Relaxed structures: Ag2ScF5

In Ag2ScF5 at 6 GPa, every Ag atom was replaced by Li, Na or Au. Each began in the structure of Ag2ScF5, and the atoms and the lattice relaxed at 6 GPa within its symmetry.

Ag2ScF5 (Immm), at 6 GPa, relaxed in HSE06:
{"group": "Immm", "cell": {"a": 3.989, "b": 5.551, "c": 9.935}, "sites": [["Ag", "4i", 0, 0, 0.3513], ["F", "2b", 0, 0.5, 0.5], ["F", "8l", 0, 0.2532, 0.1409], ["Sc", "2a", 0, 0, 0]]}

Ag2ScF5 (Immm), at 6 GPa, relaxed in r2SCAN+SOC:
{"group": "Immm", "cell": {"a": 3.991, "b": 5.48, "c": 9.681}, "sites": [["Ag", "4i", 0, 0, 0.3557], ["F", "2b", 0, 0.5, 0.5], ["F", "8l", 0, 0.2569, 0.1445], ["Sc", "2a", 0, 0, 0]]}

Li2ScF5 (Immm), at 6 GPa, relaxed in HSE06:
{"group": "Immm", "cell": {"a": 3.857, "b": 5.066, "c": 9.78}, "sites": [["F", "2b", 0, 0.5, 0.5], ["F", "8l", 0, 0.2572, 0.1532], ["Li", "4i", 0, 0, 0.294], ["Sc", "2a", 0, 0, 0]]}

Li2ScF5 (Immm), at 6 GPa, relaxed in PBEsol:
{"group": "Immm", "cell": {"a": 3.848, "b": 5.046, "c": 9.663}, "sites": [["F", "2b", 0, 0.5, 0.5], ["F", "8l", 0, 0.2593, 0.1538], ["Li", "4i", 0, 0, 0.2972], ["Sc", "2a", 0, 0, 0]]}

Li2ScF5 (Immm), at 6 GPa, relaxed in r2SCAN:
{"group": "Immm", "cell": {"a": 3.856, "b": 5.054, "c": 9.667}, "sites": [["F", "2b", 0, 0.5, 0.5], ["F", "8l", 0, 0.2591, 0.1543], ["Li", "4i", 0, 0, 0.2975], ["Sc", "2a", 0, 0, 0]]}

Li2ScF5 (Immm), at 6 GPa, relaxed in r2SCAN+SOC:
{"group": "Immm", "cell": {"a": 3.856, "b": 5.054, "c": 9.667}, "sites": [["F", "2b", 0, 0.5, 0.5], ["F", "8l", 0, 0.2591, 0.1543], ["Li", "4i", 0, 0, 0.2975], ["Sc", "2a", 0, 0, 0]]}

Na2ScF5 (Immm), at 6 GPa, relaxed in HSE06:
{"group": "Immm", "cell": {"a": 3.903, "b": 5.314, "c": 10.155}, "sites": [["F", "2b", 0, 0.5, 0.5], ["F", "8l", 0, 0.2565, 0.1417], ["Na", "4i", 0, 0, 0.3199], ["Sc", "2a", 0, 0, 0]]}

Na2ScF5 (Immm), at 6 GPa, relaxed in PBEsol:
{"group": "Immm", "cell": {"a": 3.9, "b": 5.284, "c": 10.046}, "sites": [["F", "2b", 0, 0.5, 0.5], ["F", "8l", 0, 0.2581, 0.1425], ["Na", "4i", 0, 0, 0.3217], ["Sc", "2a", 0, 0, 0]]}

Na2ScF5 (Immm), at 6 GPa, relaxed in r2SCAN:
{"group": "Immm", "cell": {"a": 3.903, "b": 5.28, "c": 10.01}, "sites": [["F", "2b", 0, 0.5, 0.5], ["F", "8l", 0, 0.2587, 0.1434], ["Na", "4i", 0, 0, 0.3221], ["Sc", "2a", 0, 0, 0]]}

Na2ScF5 (Immm), at 6 GPa, relaxed in r2SCAN+SOC:
{"group": "Immm", "cell": {"a": 3.903, "b": 5.28, "c": 10.01}, "sites": [["F", "2b", 0, 0.5, 0.5], ["F", "8l", 0, 0.2587, 0.1434], ["Na", "4i", 0, 0, 0.3221], ["Sc", "2a", 0, 0, 0]]}

Au2ScF5 (Immm), at 6 GPa, relaxed in HSE06:
{"group": "Immm", "cell": {"a": 4.003, "b": 5.591, "c": 9.993}, "sites": [["Au", "4i", 0, 0, 0.3615], ["F", "2b", 0, 0.5, 0.5], ["F", "8l", 0, 0.2531, 0.1405], ["Sc", "2a", 0, 0, 0]]}

Au2ScF5 (Immm), at 6 GPa, relaxed in PBEsol:
{"group": "Immm", "cell": {"a": 3.99, "b": 5.508, "c": 9.751}, "sites": [["Au", "4i", 0, 0, 0.3633], ["F", "2b", 0, 0.5, 0.5], ["F", "8l", 0, 0.2552, 0.1452], ["Sc", "2a", 0, 0, 0]]}

Au2ScF5 (Immm), at 6 GPa, relaxed in r2SCAN:
{"group": "Immm", "cell": {"a": 4.01, "b": 5.532, "c": 9.814}, "sites": [["Au", "4i", 0, 0, 0.3626], ["F", "2b", 0, 0.5, 0.5], ["F", "8l", 0, 0.255, 0.1439], ["Sc", "2a", 0, 0, 0]]}
